Relaxed structures: Ga8PAs4Sb3

One point defect at a time was put into Ga8PAs4Sb3: Ga vacancy (site 5 of 8); As vacancy (site 4 of 4). The perfect cell has 32 atoms. Its lattice was held, and the atoms relaxed.

Ga8PAs4Sb3 (Cm), relaxed in r2SCAN+D3(BJ):
{"group": "Cm", "cell": {"a": 26.779, "b": 4.096, "c": 7.087, "beta": 95.03}, "sites": [["As", "2a", 0.03, 0, 0.3561], ["As", "2a", 0.2791, 0, 0.0903], ["As", "2a", 0.2817, 0.5, 0.5939], ["As", "2a", 0.4024, 0, 0.4629], ["Ga", "2a", 0.005, 0, 0.0191], ["Ga", "2a", 0.1227, 0, 0.3988], ["Ga", "2a", 0.1318, 0.5, 0.854], ["Ga", "2a", 0.2498, 0, 0.744], ["Ga", "2a", 0.2527, 0.5, 0.2536], ["Ga", "2a", 0.3703, 0, 0.1305], ["Ga", "2a", 0.3737, 0.5, 0.6147], ["Ga", "2a", 0.4945, 0, 0.4867], ["P", "2a", 0.1601, 0, 0.7162], ["Sb", "2a", 0.0342, 0.5, 0.8368], ["Sb", "2a", 0.1553, 0.5, 0.2215], ["Sb", "2a", 0.4071, 0.5, 0.9709]]}

A neutral Ga vacancy (site 5 of 8) in Ga8PAs4Sb3 (Cm), 32-atom cell, spin-polarized, relaxed in r2SCAN:
31
Lattice="-0.6312 -4.1178 7.0958 0.6312 -4.1178 -7.0958 13.4638 2.0589 -0.0095" pbc="T T T"
P 9.578 -2.058 -5.079
Ga 3.81 -4.114 -4.35
As 6.272 -4.102 -4.224
Ga 0.398 -6.11 -3.389
Ga 0.395 -2.13 -3.383
As 2.893 -2.063 -3.285
As 12.711 -2.066 -2.488
Ga 6.9 -4.084 -1.81
Ga 6.911 -0.034 -1.802
Sb 9.525 -3.8 -1.664
Sb 9.531 -0.33 -1.665
Ga 3.62 -6.173 -0.976
Ga 3.578 -2.055 -0.942
As 6.056 -6.177 -0.706
As 6.007 -2.061 -0.64
Ga 13.369 -2.058 -0.169
Sb 2.513 -4.129 0.226
Sb 2.485 0.017 0.209
Ga 9.761 -4.133 1.01
Ga 9.762 0.019 1.009
Sb 12.415 -4.103 1.181
Sb 12.419 -0.008 1.174
Ga 6.609 -6.175 1.755
Ga 6.579 -2.061 1.824
P 8.974 -2.058 2.032
Ga 3.179 -4.121 2.761
As 5.644 -4.137 2.882
As 2.259 -2.056 3.791
Ga 9.714 -2.061 4.329
As 12.224 -2.06 4.564
Ga 12.702 -2.051 6.956

A neutral Ga vacancy (site 5 of 8) in Ga8PAs4Sb3 (Cm), 32-atom cell, spin-polarized, relaxed in PBEsol:
31
Lattice="-0.6213 -4.1086 7.0766 0.6213 -4.1086 -7.0766 13.421 2.0543 0.0055" pbc="T T T"
Ga 7.229 -2.053 -5.306
P 9.56 -2.053 -4.985
Ga 3.793 -4.105 -4.331
As 6.252 -4.094 -4.202
Ga 0.379 -6.078 -3.369
Ga 0.375 -2.135 -3.365
As 2.867 -2.063 -3.268
As 12.567 -2.056 -2.488
Ga 6.906 -4.075 -1.797
Ga 6.917 -0.044 -1.794
Sb 9.534 -3.754 -1.674
Sb 9.543 -0.374 -1.678
Ga 3.637 -6.16 -0.964
Ga 3.574 -2.048 -0.933
As 6.073 -6.169 -0.691
As 6.002 -2.06 -0.629
Ga 13.318 -2.049 -0.185
Sb 2.495 -4.123 0.224
Sb 2.471 0.022 0.213
Ga 9.716 -4.135 1.011
Ga 9.718 0.029 1.009
Sb 12.367 -4.08 1.195
Sb 12.373 -0.012 1.187
Ga 6.562 -2.06 1.83
P 8.949 -2.055 2.028
Ga 3.158 -4.112 2.76
As 5.623 -4.132 2.883
As 2.248 -2.048 3.793
Ga 9.675 -2.057 4.328
As 12.178 -2.052 4.553
Ga 12.658 -2.04 6.947

A neutral Ga vacancy (site 5 of 8) in Ga8PAs4Sb3 (Cm), 32-atom cell, spin-polarized, relaxed in r2SCAN+D3(BJ):
31
Lattice="-0.6219 -4.0957 7.0596 0.6219 -4.0957 -7.0596 13.3893 2.0478 0.0016" pbc="T T T"
P 9.528 -2.047 -5.025
Ga 3.783 -4.093 -4.323
As 6.234 -4.079 -4.196
Ga 0.39 -6.075 -3.37
Ga 0.385 -2.122 -3.365
As 2.869 -2.054 -3.264
As 12.611 -2.056 -2.471
Ga 6.869 -4.061 -1.796
Ga 6.879 -0.035 -1.79
Sb 9.486 -3.764 -1.658
Sb 9.49 -0.339 -1.656
Ga 3.609 -6.14 -0.966
Ga 3.559 -2.043 -0.934
As 6.035 -6.144 -0.695
As 5.978 -2.049 -0.63
Ga 13.293 -2.047 -0.166
Sb 2.497 -4.108 0.226
Sb 2.47 0.019 0.212
Ga 9.703 -4.115 1.01
Ga 9.705 0.021 1.012
Sb 12.345 -4.078 1.186
Sb 12.35 -0.01 1.179
Ga 6.578 -6.142 1.756
Ga 6.542 -2.051 1.821
P 8.925 -2.048 2.028
Ga 3.158 -4.1 2.75
As 5.612 -4.116 2.873
As 2.248 -2.045 3.778
Ga 9.661 -2.049 4.316
As 12.157 -2.049 4.548
Ga 12.634 -2.039 6.93

A neutral As vacancy (site 4 of 4) in Ga8PAs4Sb3 (Cm), 32-atom cell, relaxed in r2SCAN:
31
Lattice="-0.6312 -4.1178 7.0958 0.6312 -4.1178 -7.0958 13.4638 2.0589 -0.0095" pbc="T T T"
P 9.612 -2.044 -5.164
Ga 4.204 -4.066 -3.926
Ga 0.415 -2.045 -3.453
Ga 0.481 -6.163 -3.416
As 2.906 -2.016 -3.182
Ga 10.384 -2.086 -2.894
As 12.858 -2.059 -2.527
Ga 6.382 -4.11 -2.224
Sb 9.134 -4.117 -1.8
Sb 9.439 -0.006 -1.627
Ga 3.544 -6.264 -0.824
Ga 3.516 -1.967 -0.81
As 5.979 -6.136 -0.698
As 5.973 -2.062 -0.74
Ga 13.361 -2.044 -0.14
Sb 2.499 -4.122 0.235
Sb 2.627 0.011 0.584
Ga 9.773 -4.141 0.819
Ga 9.843 0.014 0.971
Sb 12.419 -4.105 1.113
Sb 12.462 -0.002 1.183
Ga 6.726 -2.382 1.582
Ga 6.584 -6.133 1.728
P 9.044 -2.083 1.949
Ga 3.098 -4.091 2.785
As 5.595 -4.126 2.884
As 2.317 -2.041 3.91
Ga 9.794 -2.034 4.261
As 12.298 -2.038 4.653
Ga 6.2 -4.074 5.307
Ga -0.622 -4.117 7.077

A neutral As vacancy (site 4 of 4) in Ga8PAs4Sb3 (Cm), 32-atom cell, relaxed in PBEsol:
31
Lattice="-0.6213 -4.1086 7.0766 0.6213 -4.1086 -7.0766 13.421 2.0543 0.0055" pbc="T T T"
Ga 7.033 -2.211 -5.225
P 9.493 -2.066 -5.117
Ga 4.319 -3.974 -3.97
Ga 0.431 -2.04 -3.459
Ga 0.506 -6.129 -3.425
As 2.92 -1.995 -3.189
Ga 10.339 -2.087 -2.888
As 12.812 -2.048 -2.523
Ga 6.388 -4.113 -2.179
Sb 9.112 -4.115 -1.765
Sb 9.405 -0.014 -1.607
Ga 3.556 -6.241 -0.874
Ga 3.509 -1.957 -0.817
As 5.964 -2.052 -0.726
As 5.975 -6.114 -0.643
Ga 13.312 -2.038 -0.141
Sb 2.486 -4.117 0.239
Sb 2.615 0.037 0.571
Ga 9.699 -4.168 0.86
Ga 9.787 0.025 0.993
Sb 12.353 -4.096 1.125
Sb 12.412 0.004 1.191
Ga 6.707 -2.405 1.596
P 9.02 -2.082 1.964
Ga 3.105 -4.041 2.782
As 5.58 -4.142 2.889
As 2.352 -1.959 3.85
Ga 9.777 -2.037 4.264
As 12.286 -2.023 4.636
Ga 6.173 -4.038 5.297
Ga -0.61 -4.101 7.04

A neutral As vacancy (site 4 of 4) in Ga8PAs4Sb3 (Cm), 32-atom cell, relaxed in r2SCAN+D3(BJ):
31
Lattice="-0.6219 -4.0957 7.0596 0.6219 -4.0957 -7.0596 13.3893 2.0478 0.0016" pbc="T T T"
P 9.54 -2.038 -5.126
Ga 4.211 -4.038 -3.912
Ga 0.485 -6.127 -3.402
Ga 0.415 -2.037 -3.44
As 2.895 -2.009 -3.17
Ga 10.325 -2.075 -2.872
As 12.785 -2.049 -2.508
Ga 6.353 -4.09 -2.209
Sb 9.083 -4.098 -1.783
Sb 9.388 -0.007 -1.609
Ga 3.525 -6.228 -0.821
Ga 3.495 -1.956 -0.806
As 5.948 -6.103 -0.686
As 5.941 -2.053 -0.728
Ga 13.279 -2.034 -0.132
Sb 2.48 -4.1 0.233
Sb 2.618 0.014 0.587
Ga 9.704 -4.121 0.826
Ga 9.783 0.013 0.978
Sb 12.34 -4.085 1.117
Sb 12.391 -0.002 1.189
Ga 6.676 -2.345 1.595
Ga 6.527 -6.119 1.735
P 8.991 -2.071 1.952
Ga 3.083 -4.067 2.77
As 5.563 -4.106 2.873
As 2.318 -2.021 3.885
Ga 9.754 -2.025 4.248
As 12.246 -2.027 4.639
Ga 6.168 -4.054 5.283
Ga -0.61 -4.095 7.043
